Relaxed structures: Be2SeTe

In Be2SeTe, a fraction x of the Be atoms was replaced by Cd. Every composition used one cell of 8 atoms with 4 of these sites, and the atoms and the lattice relaxed.

Be2SeTe (I-42d), relaxed in TM (VASP):
{"group": "I-42d", "cell": {"a": 5.369, "c": 10.72}, "sites": [["Be", "8d", 0.2213, 0.75, 0.625], ["Se", "4b", 0, 0, 0.5], ["Te", "4a", 0, 0, 0]]}

Be3CdSe2Te2 (C2), relaxed in r2SCAN (our DFT code):
{"group": "C2", "cell": {"a": 12.438, "b": 5.659, "c": 5.677, "beta": 116.09}, "sites": [["Be", "2a", 0, 0.4012, 0], ["Be", "4c", 0.2499, 0.3736, 0.7762], ["Cd", "2b", 0, 0.8452, 0.5], ["Se", "4c", 0.1372, 0.6009, 0.916], ["Te", "4c", 0.1338, 0.1523, 0.3607]]}

Be3CdSe2Te2 (C2), relaxed in TM (VASP):
{"group": "C2", "cell": {"a": 12.306, "b": 5.616, "c": 5.637, "beta": 116.03}, "sites": [["Be", "2a", 0, 0.4018, 0], ["Be", "4c", 0.2498, 0.3742, 0.7757], ["Cd", "2b", 0, 0.8422, 0.5], ["Se", "4c", 0.1381, 0.6001, 0.9191], ["Te", "4c", 0.1339, 0.1537, 0.3607]]}

BeCdSeTe (Cc), relaxed in PBEsol (our DFT code):
{"group": "Cc", "cell": {"a": 8.331, "b": 8.33, "c": 6.91, "beta": 125.59}, "sites": [["Be", "4a", 0.239, 0.3899, 0.7504], ["Cd", "4a", 0.2639, 0.133, 0.2496], ["Se", "4a", 0.1511, 0.4028, 0.001], ["Te", "4a", 0.096, 0.1518, 0.4991]]}

BeCdSeTe (Cc), relaxed in r2SCAN (our DFT code):
{"group": "Cc", "cell": {"a": 8.418, "b": 8.419, "c": 6.959, "beta": 125.63}, "sites": [["Be", "4a", 0.2389, 0.3899, 0.7504], ["Cd", "4a", 0.264, 0.1335, 0.2495], ["Se", "4a", 0.1509, 0.4033, 0.0008], ["Te", "4a", 0.0962, 0.1513, 0.4993]]}

BeCdSeTe (Cc), relaxed in TM (VASP):
{"group": "Cc", "cell": {"a": 8.383, "b": 8.382, "c": 6.868, "beta": 125.86}, "sites": [["Be", "4a", 0.239, 0.3899, 0.7506], ["Cd", "4a", 0.2644, 0.1324, 0.2493], ["Se", "4a", 0.1522, 0.4042, 0.0015], ["Te", "4a", 0.0944, 0.1529, 0.4986]]}

BeCd3Se2Te2 (C2), relaxed in r2SCAN (our DFT code):
{"group": "C2", "cell": {"a": 13.451, "b": 6.127, "c": 6.105, "beta": 115.75}, "sites": [["Be", "2b", 0, 0.5961, 0.5], ["Cd", "2a", 0, 0.1457, 0], ["Cd", "4c", 0.2498, 0.6326, 0.2717], ["Se", "4c", 0.112, 0.4005, 0.3889], ["Te", "4c", 0.1148, 0.8461, 0.8368]]}

BeCd3Se2Te2 (C2), relaxed in TM (VASP):
{"group": "C2", "cell": {"a": 13.33, "b": 6.088, "c": 6.063, "beta": 115.66}, "sites": [["Be", "2b", 0, 0.596, 0.5], ["Cd", "2a", 0, 0.1426, 0], ["Cd", "4c", 0.2497, 0.6353, 0.2722], ["Se", "4c", 0.1111, 0.4011, 0.3874], ["Te", "4c", 0.1148, 0.8443, 0.834]]}

Cd2SeTe (I-42d), relaxed in PBEsol (our DFT code):
{"group": "I-42d", "cell": {"a": 6.286, "c": 12.554}, "sites": [["Cd", "8d", 0.2284, 0.75, 0.625], ["Se", "4b", 0, 0, 0.5], ["Te", "4a", 0, 0, 0]]}

Cd2SeTe (I-42d), relaxed in TM (VASP):
{"group": "I-42d", "cell": {"a": 6.304, "c": 12.607}, "sites": [["Cd", "8d", 0.2285, 0.75, 0.625], ["Se", "4b", 0, 0, 0.5], ["Te", "4a", 0, 0, 0]]}
